Relaxed structures: BaCaMgTe3

In BaCaMgTe3, every Ca atom was replaced by Zn, Sr or Cd. Each began in the structure of BaCaMgTe3, and the atoms and the lattice relaxed within its symmetry.

BaZnMgTe3 (Cmcm), unstable to distortion according to a learned potential, relaxed in PBEsol:
{"group": "Cmcm", "cell": {"a": 4.476, "b": 14.881, "c": 10.676}, "sites": [["Ba", "4c", 0, 0.2415, 0.75], ["Mg", "4c", 0, 0.4736, 0.25], ["Te", "4c", 0, 0.0779, 0.25], ["Te", "8f", 0, 0.3668, 0.0428], ["Zn", "4a", 0, 0, 0]]}

BaSrMgTe3 (Cmcm), relaxed in PBEsol:
{"group": "Cmcm", "cell": {"a": 4.624, "b": 15.051, "c": 12.194}, "sites": [["Ba", "4c", 0, 0.2459, 0.75], ["Mg", "4c", 0, 0.4694, 0.25], ["Sr", "4a", 0, 0, 0], ["Te", "4c", 0, 0.08, 0.25], ["Te", "8f", 0, 0.3557, 0.0722]]}

BaCdMgTe3 (Cmcm), relaxed in PBEsol:
{"group": "Cmcm", "cell": {"a": 4.534, "b": 14.945, "c": 11.046}, "sites": [["Ba", "4c", 0, 0.2423, 0.75], ["Cd", "4a", 0, 0, 0], ["Mg", "4c", 0, 0.4737, 0.25], ["Te", "4c", 0, 0.0808, 0.25], ["Te", "8f", 0, 0.3631, 0.0501]]}

BaSrMgTe3 (Cmcm), held on the lattice of BaCaMgTe3, relaxed in r2SCAN:
{"group": "Cmcm", "cell": {"a": 4.624, "b": 15.328, "c": 11.845}, "sites": [["Ba", "4c", 0, 0.2495, 0.75], ["Mg", "4c", 0, 0.4684, 0.25], ["Sr", "4a", 0, 0, 0], ["Te", "4c", 0, 0.0783, 0.25], ["Te", "8f", 0, 0.3563, 0.0687]]}

BaSrMgTe3 (Cmcm), held on the lattice of BaCaMgTe3, relaxed in PBEsol:
{"group": "Cmcm", "cell": {"a": 4.576, "b": 15.011, "c": 11.564}, "sites": [["Ba", "4c", 0, 0.2488, 0.75], ["Mg", "4c", 0, 0.4691, 0.25], ["Sr", "4a", 0, 0, 0], ["Te", "4c", 0, 0.0816, 0.25], ["Te", "8f", 0, 0.3536, 0.0652]]}
